Relaxed structures: Sc5TeSe5

One point defect at a time was put into Sc5TeSe5: Se vacancy (site 1 of 3); Sc-on-Se antisite (site 1 of 3); Se vacancy (site 2 of 3). The perfect cell has 33 atoms. Its lattice was held, and the atoms relaxed.

A neutral Se vacancy (site 1 of 3) in Sc5TeSe5 (P-1), 33-atom cell, relaxed in r2SCAN:
{"group": "P-1", "cell": {"a": 8.746, "b": 9.575, "c": 10.338, "alpha": 108.45, "beta": 90.22, "gamma": 111.47}, "sites": [["Sc", "1e", 0.5, 0.5, 0], ["Sc", "2i", 0.0506, 0.3982, 0.1125], ["Sc", "2i", 0.1028, 0.2929, 0.7304], ["Sc", "2i", 0.171, 0.1656, 0.3344], ["Sc", "2i", 0.2026, 0.0481, 0.9285], ["Sc", "2i", 0.2899, 0.9346, 0.5506], ["Sc", "2i", 0.3631, 0.7071, 0.7594], ["Sc", "2i", 0.4402, 0.6205, 0.3925], ["Se", "2i", 0.062, 0.8871, 0.1076], ["Se", "2i", 0.1033, 0.7739, 0.7172], ["Se", "2i", 0.1692, 0.6666, 0.3326], ["Se", "2i", 0.2286, 0.5649, 0.9494], ["Se", "2i", 0.2807, 0.4401, 0.5534], ["Se", "2i", 0.3772, 0.2203, 0.7738], ["Se", "2i", 0.4428, 0.1069, 0.3821], ["Te", "1b", 0, 0, 0.5], ["Te", "2i", 0.3387, 0.326, 0.1631]]}

A neutral Se vacancy (site 1 of 3) in Sc5TeSe5 (P-1), 33-atom cell, relaxed in PBEsol:
{"group": "P-1", "cell": {"a": 8.629, "b": 9.443, "c": 10.201, "alpha": 108.63, "beta": 90.27, "gamma": 111.43}, "sites": [["Sc", "1e", 0.5, 0.5, 0], ["Sc", "2i", 0.0497, 0.3963, 0.1116], ["Sc", "2i", 0.1042, 0.2944, 0.7336], ["Sc", "2i", 0.1708, 0.165, 0.334], ["Sc", "2i", 0.1945, 0.046, 0.9248], ["Sc", "2i", 0.2899, 0.935, 0.5514], ["Sc", "2i", 0.3615, 0.7063, 0.7589], ["Sc", "2i", 0.4435, 0.622, 0.3947], ["Se", "2i", 0.0696, 0.8864, 0.1084], ["Se", "2i", 0.0991, 0.7679, 0.7117], ["Se", "2i", 0.1702, 0.6665, 0.3322], ["Se", "2i", 0.2315, 0.5704, 0.9537], ["Se", "2i", 0.277, 0.4399, 0.5525], ["Se", "2i", 0.3787, 0.2197, 0.7742], ["Se", "2i", 0.4408, 0.1022, 0.3776], ["Te", "1b", 0, 0, 0.5], ["Te", "2i", 0.339, 0.3248, 0.1624]]}

A neutral Sc-on-Se antisite (site 1 of 3) in Sc5TeSe5 (P-1), 33-atom cell, relaxed in r2SCAN:
33
Lattice="3.7151 -2.7744 7.4152 -2.4162 5.5488 7.4204 -6.1312 -8.3232 0.0053" pbc="T T T"
Sc -2.524 -2.698 1.424
Se -5.006 -8.226 2.483
Sc -4.87 -5.44 2.606
Se -1.224 -2.698 3.734
Sc -3.803 -8.248 4.84
Sc -3.669 -2.694 4.837
Se -3.561 -5.489 4.919
Se -3.571 0.098 4.971
Sc -5.997 -5.46 6.098
Sc 0.058 -2.689 6.066
Se -6.102 -2.683 6.176
Se 0.037 0.089 6.219
Se 0.074 -5.48 6.257
Sc -2.448 -11.018 7.448
Te -2.41 -8.238 7.377
Sc -2.444 -5.466 7.37
Sc -2.397 0.078 7.444
Te -2.428 2.854 7.427
Te -2.447 -2.697 7.492
Se 1.224 -2.69 8.624
Se -4.916 -5.464 8.675
Sc -5.046 -2.694 8.661
Se -4.89 0.053 8.654
Sc 1.188 0.081 8.742
Se -1.259 -5.449 9.883
Se -1.276 0.058 9.909
Sc -1.049 -2.697 10.026
Sc -1.207 2.85 10.07
Se -3.638 -8.158 11.149
Sc -3.635 -5.377 11.147
Sc -0.007 0.107 12.217
Se 0.097 2.872 12.393
Sc -2.254 -2.683 13.573

A neutral Sc-on-Se antisite (site 1 of 3) in Sc5TeSe5 (P-1), 33-atom cell, relaxed in PBEsol:
33
Lattice="3.6659 -2.7417 7.3143 -2.3717 5.4825 7.3129 -6.0366 -8.2234 -0.0009" pbc="T T T"
Sc -2.495 -2.669 1.39
Se -4.977 -8.128 2.46
Sc -4.789 -5.363 2.563
Se -1.199 -2.659 3.684
Sc -3.748 -8.126 4.77
Se -3.439 -5.421 4.818
Sc -3.623 -2.674 4.773
Se -3.463 0.093 4.884
Sc -5.865 -5.378 5.999
Sc 0.077 -2.654 6.006
Se -6.016 -2.634 6.065
Se 0.027 0.093 6.101
Se 0.068 -5.407 6.154
Sc -2.398 -10.893 7.334
Te -2.363 -8.145 7.268
Sc -2.413 -5.406 7.267
Sc -2.348 0.077 7.34
Te -2.377 2.818 7.31
Te -2.41 -2.668 7.395
Se -4.833 -5.389 8.544
Sc -5.003 -2.655 8.507
Se 1.234 -2.652 8.534
Se -4.78 0.055 8.568
Sc 1.147 0.098 8.611
Se -1.241 -5.366 9.739
Se -1.3 0.063 9.789
Sc -1.013 -2.639 9.883
Sc -1.161 2.811 9.919
Se -3.571 -8.134 10.983
Sc -3.576 -5.422 10.977
Sc 0.004 0.113 12.041
Se 0.114 2.852 12.22
Sc -2.158 -2.634 13.417

A neutral Se vacancy (site 2 of 3) in Sc5TeSe5 (P-1), 33-atom cell, relaxed in r2SCAN:
32
Lattice="3.7151 -2.7744 7.4152 -2.4162 5.5488 7.4204 -6.1312 -8.3232 0.0053" pbc="T T T"
Sc -2.489 -2.787 1.369
Sc -4.866 -5.454 2.598
Se -1.192 -2.731 3.706
Se -1.177 2.725 3.699
Sc -3.633 -8.316 4.849
Sc -3.645 -2.801 4.827
Se -3.586 -5.557 4.922
Se -3.58 -0.006 4.954
Sc -6.035 -5.558 6.044
Sc 0.059 -2.772 6.063
Se 0.087 -5.545 6.239
Se 0.085 -0.001 6.221
Se -6.048 -2.776 6.268
Te -2.392 -8.354 7.434
Sc -2.434 -5.576 7.4
Sc -2.421 0.034 7.42
Te -2.467 -2.771 7.465
Te -2.385 2.81 7.452
Se -4.918 -5.549 8.604
Se 1.231 -2.772 8.593
Se -4.91 0.001 8.612
Sc 1.229 0.012 8.777
Sc -5.01 -2.771 8.858
Se -1.231 -5.532 9.897
Se -1.223 -0.021 9.907
Sc -1.149 -2.77 10.036
Sc -1.164 2.663 10.026
Se -3.613 -2.774 11.137
Sc 0.089 0.018 12.255
Se 0.096 2.791 12.311
Sc -2.318 -2.766 13.466
Sc 1.219 2.774 14.671

A neutral Se vacancy (site 2 of 3) in Sc5TeSe5 (P-1), 33-atom cell, relaxed in PBEsol:
32
Lattice="3.6659 -2.7417 7.3143 -2.3717 5.4825 7.3129 -6.0366 -8.2234 -0.0009" pbc="T T T"
Sc -2.479 -2.756 1.342
Sc -4.797 -5.369 2.559
Se -1.163 2.692 3.648
Se -1.174 -2.698 3.653
Sc -3.588 -8.218 4.795
Se -3.475 -5.491 4.826
Sc -3.598 -2.763 4.757
Se -3.466 -0.006 4.862
Sc -5.905 -5.491 5.953
Sc 0.094 -2.741 5.983
Se 0.079 -5.48 6.128
Se -5.962 -2.741 6.146
Se 0.072 -0.002 6.109
Te -2.347 -8.253 7.328
Sc -2.389 -5.508 7.293
Sc -2.375 0.031 7.316
Te -2.34 2.775 7.345
Te -2.417 -2.739 7.354
Se -4.827 -5.479 8.5
Se 1.236 -2.74 8.501
Se -4.819 -0.003 8.508
Sc 1.19 0.014 8.649
Sc -4.92 -2.739 8.703
Se -1.258 -5.459 9.772
Se -1.249 -0.026 9.787
Sc -1.112 -2.737 9.892
Sc -1.14 2.617 9.89
Se -3.553 -2.741 10.973
Sc 0.086 0.013 12.085
Se 0.158 2.756 12.122
Sc -2.241 -2.732 13.272
Sc 1.215 2.739 14.479
